Relaxed structures from a DFT study of interstitial Al in GeSi (F-43m); ordered model

They can include metastable forms, forms that only their symmetry keeps from distorting, and reference structures, such as a clean host or a free molecule. Many lattices were held, and may come from another functional.

A supercell with the defect (1 Al, 32 Ge and 32 Si atoms, charge +1), relaxed in r2SCAN:
65
Lattice="0 11.1066 0 -11.1066 0 0 0 0 11.1066" pbc="T T T"
Al -8.33 0.001 0
Ge -5.492 0.003 -0.001
Ge -0.062 0.003 -0.001
Ge -2.777 2.788 -0.001
Ge -5.545 5.556 -0.001
Ge -8.331 8.271 -0.001
Ge -2.777 8.325 -0.001
Si -9.772 1.445 1.441
Si -4.145 1.406 1.402
Si -6.928 4.188 1.402
Si -1.404 4.183 1.384
Si -9.733 6.924 1.402
Si -4.15 6.93 1.384
Si -6.888 9.667 1.442
Si -1.409 9.707 1.402
Ge -8.33 0.003 2.838
Ge -2.777 0.003 2.784
Ge -5.551 2.783 2.779
Ge -0.054 2.833 2.829
Ge -8.33 5.556 2.784
Ge -2.777 5.556 2.78
Ge -5.499 8.279 2.83
Ge -0.004 8.33 2.779
Si -6.928 1.406 4.185
Si -1.404 1.389 4.179
Si -9.716 4.183 4.179
Si -4.164 4.169 4.165
Si -6.945 6.93 4.179
Si -1.39 6.943 4.166
Si -9.733 9.707 4.185
Si -4.15 9.724 4.18
Ge -5.545 0.003 5.553
Ge -0.01 0.003 5.552
Ge -8.331 2.788 5.552
Ge -2.777 2.785 5.552
Ge -5.549 5.556 5.553
Ge -0.005 5.556 5.552
Ge -8.33 8.325 5.552
Ge -2.777 8.328 5.553
Si -9.734 1.406 6.92
Si -4.15 1.389 6.926
Si -6.945 4.183 6.926
Si -1.391 4.17 6.939
Si -9.716 6.93 6.925
Si -4.164 6.943 6.939
Si -6.928 9.707 6.921
Si -1.404 9.724 6.925
Ge -8.331 0.003 8.267
Ge -2.777 0.003 8.32
Ge -5.5 2.833 8.275
Ge -0.004 2.783 8.325
Ge -8.331 5.556 8.32
Ge -2.777 5.556 8.324
Ge -5.551 8.33 8.326
Ge -0.055 8.279 8.275
Si -6.889 1.445 9.664
Si -1.41 1.406 9.703
Si -9.734 4.189 9.702
Si -4.151 4.183 9.72
Si -6.928 6.924 9.703
Si -1.404 6.93 9.72
Si -9.773 9.667 9.663
Si -4.145 9.707 9.703
Ge -8.331 2.841 11.105
Ge -0.01 5.556 11.105

A supercell with the defect (1 Al, 108 Ge and 108 Si atoms, charge +1), relaxed in r2SCAN:
217
Lattice="0 16.6599 0 -16.6599 0 0 0 0 16.6599" pbc="T T T"
Ge -11.038 0 0.001
Ge -5.553 0 0
Ge -0.066 0.001 -0.001
Ge -13.884 2.846 0
Ge -2.788 2.786 0.004
Ge -5.553 5.558 -0.001
Ge -0.009 5.566 0.003
Ge -13.883 8.331 0
Ge -8.326 8.33 -0.001
Ge -2.781 8.33 -0.001
Ge -11.098 11.095 0.004
Ge -5.553 11.103 -0.001
Ge -13.882 13.817 -0.001
Ge -8.318 13.875 0.003
Al -13.887 16.656 0.004
Si -15.329 1.446 1.445
Si -9.69 1.404 1.407
Si -4.169 1.389 1.39
Si -12.48 4.193 1.407
Si -6.938 4.17 1.391
Si -1.413 4.189 1.387
Si -15.273 6.946 1.39
Si -9.713 6.946 1.391
Si -4.171 6.947 1.39
Si -12.494 9.714 1.39
Si -6.937 9.712 1.39
Si -1.394 9.714 1.391
Si -15.289 12.469 1.405
Si -9.694 12.471 1.386
Si -4.169 12.489 1.391
Si -12.438 15.215 1.445
Si -6.938 15.27 1.39
Si -1.415 15.255 1.405
Ge -13.882 0.001 2.843
Ge -2.786 0.005 2.784
Ge -11.102 2.782 2.781
Ge -5.554 2.779 2.779
Ge -0.06 2.845 2.837
Ge -13.887 5.566 2.786
Ge -8.328 5.556 2.777
Ge -2.789 5.566 2.782
Ge -11.105 8.33 2.779
Ge -5.553 8.33 2.778
Ge -0.001 8.331 2.778
Ge -13.879 11.097 2.784
Ge -8.317 11.094 2.782
Ge -2.778 11.105 2.777
Ge -11.038 13.823 2.837
Ge -5.552 13.882 2.778
Ge -0.005 13.878 2.781
Ge -8.318 16.657 2.785
Si -12.478 1.405 4.194
Si -6.938 1.39 4.172
Si -1.409 1.386 4.185
Si -15.27 4.189 4.189
Si -9.714 4.169 4.17
Si -4.169 4.167 4.168
Si -12.493 6.946 4.172
Si -6.941 6.942 4.167
Si -1.391 6.945 4.167
Si -15.274 9.714 4.171
Si -9.717 9.715 4.168
Si -4.167 9.717 4.167
Si -12.497 12.475 4.185
Si -6.939 12.492 4.167
Si -1.394 12.49 4.17
Si -15.289 15.255 4.191
Si -9.694 15.274 4.189
Si -4.169 15.269 4.171
Ge -5.553 0.001 5.557
Ge -0.008 0.005 5.563
Ge -13.887 2.786 5.565
Ge -8.328 2.778 5.555
Ge -2.788 2.781 5.564
Ge -11.105 5.556 5.555
Ge -5.554 5.555 5.554
Ge -0.006 5.566 5.566
Ge -13.883 8.33 5.557
Ge -8.328 8.329 5.554
Ge -2.778 8.331 5.554
Ge -11.102 11.095 5.564
Ge -5.552 11.105 5.554
Ge -0.001 11.105 5.555
Ge -13.879 13.876 5.563
Ge -8.317 13.878 5.566
Ge -2.778 13.883 5.555
Ge -11.098 16.656 5.565
Si -15.273 1.389 6.946
Si -9.713 1.39 6.946
Si -4.17 1.387 6.947
Si -12.493 4.171 6.946
Si -6.941 4.166 6.943
Si -1.391 4.166 6.945
Si -15.273 6.947 6.948
Si -9.717 6.942 6.943
Si -4.166 6.942 6.942
Si -12.496 9.713 6.947
Si -6.942 9.717 6.942
Si -1.39 9.717 6.943
Si -15.274 12.489 6.946
Si -9.717 12.492 6.945
Si -4.167 12.493 6.943
Si -12.494 15.27 6.946
Si -6.937 15.27 6.948
Si -1.394 15.269 6.946
Ge -13.883 0 8.329
Ge -8.326 0.001 8.33
Ge -2.781 0.001 8.33
Ge -11.104 2.779 8.328
Ge -5.553 2.779 8.329
Ge -0.002 2.779 8.33
Ge -13.882 5.558 8.33
Ge -8.328 5.555 8.329
Ge -2.778 5.555 8.331
Ge -11.104 8.33 8.33
Ge -5.553 8.33 8.329
Ge -0.001 8.33 8.33
Ge -13.883 11.103 8.33
Ge -8.328 11.106 8.331
Ge -2.778 11.105 8.328
Ge -11.105 13.881 8.33
Ge -5.553 13.882 8.33
Ge -0.001 13.882 8.329
Si -12.494 1.389 9.714
Si -6.937 1.387 9.713
Si -1.395 1.39 9.714
Si -15.275 4.17 9.714
Si -9.717 4.167 9.715
Si -4.166 4.166 9.718
Si -12.496 6.947 9.713
Si -6.942 6.942 9.718
Si -1.39 6.942 9.717
Si -15.273 9.712 9.713
Si -9.717 9.717 9.718
Si -4.166 9.717 9.718
Si -12.493 12.488 9.714
Si -6.941 12.493 9.718
Si -1.391 12.493 9.715
Si -15.273 15.27 9.714
Si -9.713 15.269 9.714
Si -4.171 15.27 9.713
Ge -11.099 0.004 11.095
Ge -5.553 0.001 11.102
Ge -13.879 2.785 11.095
Ge -8.318 2.782 11.094
Ge -2.778 2.778 11.104
Ge -11.101 5.565 11.095
Ge -5.552 5.555 11.105
Ge -0.001 5.556 11.104
Ge -13.882 8.33 11.102
Ge -8.328 8.331 11.105
Ge -2.778 8.329 11.105
Ge -11.105 11.105 11.104
Ge -5.554 11.105 11.105
Ge -0.006 11.094 11.094
Ge -13.887 13.875 11.094
Ge -8.328 13.883 11.104
Ge -2.789 13.878 11.094
Ge -0.009 16.657 11.094
Si -15.29 1.404 12.467
Si -9.698 1.384 12.474
Si -4.169 1.39 12.489
Si -12.5 4.186 12.474
Si -6.939 4.167 12.493
Si -1.393 4.169 12.49
Si -15.275 6.946 12.49
Si -9.717 6.945 12.493
Si -4.166 6.942 12.494
Si -12.493 9.714 12.489
Si -6.941 9.717 12.494
Si -1.391 9.715 12.493
Si -15.27 12.471 12.471
Si -9.714 12.491 12.491
Si -4.169 12.492 12.493
Si -12.48 15.253 12.467
Si -6.938 15.269 12.49
Si -1.413 15.273 12.471
Ge -13.884 0 13.814
Ge -11.049 2.834 13.826
Ge -0.06 13.823 13.815
Ge -8.318 0.004 13.876
Ge -5.552 2.779 13.881
Ge -0.005 2.782 13.878
Ge -13.879 5.565 13.875
Ge -8.318 5.566 13.878
Ge -2.778 5.556 13.882
Ge -11.104 8.332 13.881
Ge -5.553 8.331 13.881
Ge -0.002 8.33 13.881
Ge -13.887 11.095 13.874
Ge -8.328 11.105 13.882
Ge -2.788 11.096 13.879
Ge -11.102 13.879 13.878
Ge -5.554 13.881 13.881
Ge -2.788 16.656 13.874
Si -12.441 1.443 15.217
Si -15.329 15.215 15.214
Si -6.937 1.389 15.271
Si -1.418 1.405 15.255
Si -15.29 4.193 15.256
Si -9.697 4.186 15.276
Si -4.169 4.171 15.27
Si -12.494 6.946 15.271
Si -6.937 6.947 15.272
Si -1.395 6.946 15.27
Si -15.273 9.714 15.271
Si -9.713 9.714 15.27
Si -4.17 9.713 15.273
Si -12.478 12.466 15.255
Si -6.938 12.488 15.27
Si -1.409 12.475 15.274
Si -9.691 15.253 15.257
Si -4.169 15.27 15.27
Ge -8.318 2.785 16.656
Ge -11.099 5.565 16.656
Ge -0.008 11.097 16.655
Ge -2.786 13.876 16.655

A supercell with the defect (1 Al, 32 Ge and 32 Si atoms, charge +1), relaxed in HSE06 with r2SCAN's correction to the forces for the k-mesh:
65
Lattice="0 11.0927 0 -11.0927 0 0 0 0 11.0927" pbc="T T T"
Ge -5.486 0.001 -0.001
Ge -0.06 0.001 -0.001
Ge -8.319 2.834 -0.001
Ge -2.773 2.782 -0.001
Ge -5.538 5.547 0
Ge -8.319 8.26 0
Ge -2.772 8.313 -0.001
Al -8.32 11.091 0.001
Si -9.766 1.446 1.446
Si -4.141 1.4 1.402
Si -6.92 4.179 1.402
Si -1.404 4.176 1.383
Si -9.722 6.913 1.401
Si -4.144 6.917 1.383
Si -6.874 9.646 1.447
Si -1.407 9.692 1.401
Ge -8.319 0.001 2.833
Ge -2.772 0.001 2.78
Ge -5.543 2.777 2.776
Ge -0.057 2.833 2.829
Ge -8.319 5.548 2.78
Ge -2.773 5.547 2.778
Ge -5.487 8.264 2.83
Ge -0.002 8.318 2.775
Si -6.92 1.401 4.181
Si -1.403 1.384 4.176
Si -9.703 4.176 4.176
Si -4.16 4.161 4.162
Si -6.937 6.917 4.176
Si -1.389 6.931 4.161
Si -9.721 9.692 4.18
Si -4.144 9.71 4.177
Ge -5.538 0.001 5.546
Ge -0.008 0.001 5.545
Ge -8.32 2.783 5.546
Ge -2.773 2.779 5.546
Ge -5.542 5.547 5.546
Ge -0.005 5.548 5.545
Ge -8.319 8.313 5.545
Ge -2.773 8.315 5.546
Si -9.722 1.4 6.914
Si -4.146 1.383 6.918
Si -6.938 4.175 6.918
Si -1.39 4.161 6.932
Si -9.703 6.917 6.917
Si -4.16 6.931 6.932
Si -6.92 9.691 6.914
Si -1.404 9.71 6.917
Ge -8.319 0.001 8.259
Ge -2.773 0.001 8.31
Ge -5.489 2.831 8.262
Ge -0.004 2.778 8.315
Ge -8.32 5.547 8.31
Ge -2.773 5.547 8.314
Ge -5.543 8.317 8.316
Ge -0.057 8.264 8.26
Si -6.875 1.446 9.648
Si -9.767 9.646 9.647
Si -1.408 1.401 9.692
Si -9.722 4.179 9.693
Si -4.146 4.175 9.71
Si -6.92 6.912 9.693
Si -1.403 6.918 9.709
Si -4.141 9.691 9.692
Ge -0.008 5.548 11.092

A supercell with the defect (1 Al, 32 Ge and 32 Si atoms, charge +1), relaxed in PBEsol with r2SCAN's correction to the forces for the k-mesh:
65
Lattice="0 11.1205 0 -11.1205 0 0 0 0 11.1205" pbc="T T T"
Ge -5.502 0 0
Ge -0.057 0.001 0
Ge -8.341 2.839 -0.001
Ge -5.553 5.562 -0.001
Ge -8.341 8.284 0
Ge -2.78 8.335 -0.001
Al -8.343 11.117 0.003
Si -4.151 1.404 1.404
Si -6.937 4.19 1.404
Si -1.408 4.187 1.386
Si -9.746 6.93 1.405
Si -4.154 6.933 1.386
Si -1.411 9.716 1.405
Si -9.791 1.452 1.451
Si -6.888 9.669 1.452
Ge -8.34 0.001 2.837
Ge -2.78 0.001 2.786
Ge -5.557 2.785 2.781
Ge -0.06 2.841 2.839
Ge -8.34 5.561 2.786
Ge -2.78 5.561 2.785
Ge -5.5 8.281 2.84
Ge -0.003 8.338 2.783
Si -6.937 1.404 4.189
Si -1.409 1.384 4.188
Si -9.727 4.187 4.188
Si -4.17 4.171 4.172
Si -6.957 6.933 4.188
Si -1.393 6.948 4.172
Si -9.746 9.716 4.19
Si -4.154 9.736 4.188
Ge -5.553 0.001 5.56
Ge -0.007 0.001 5.559
Ge -8.34 2.789 5.559
Ge -2.78 2.787 5.559
Ge -5.554 5.561 5.56
Ge -0.005 5.561 5.56
Ge -8.34 8.335 5.56
Ge -2.78 8.336 5.56
Si -9.745 1.404 6.931
Si -4.155 1.386 6.934
Si -6.956 4.187 6.935
Si -1.393 4.171 6.949
Si -9.727 6.933 6.934
Si -4.17 6.949 6.95
Si -6.937 9.717 6.931
Si -1.408 9.735 6.934
Ge -8.341 0.001 8.281
Ge -2.78 0.001 8.332
Ge -5.501 2.84 8.281
Ge -0.002 2.785 8.336
Ge -8.34 5.562 8.332
Ge -2.78 5.561 8.334
Ge -5.557 8.339 8.336
Ge -0.06 8.282 8.28
Si -6.893 1.448 9.673
Si -1.409 1.404 9.716
Si -9.745 4.19 9.717
Si -4.155 4.187 9.736
Si -6.937 6.932 9.717
Si -1.409 6.933 9.736
Si -9.792 9.67 9.669
Si -4.151 9.717 9.717
Ge -2.78 2.788 11.119
Ge -0.007 5.561 11.119
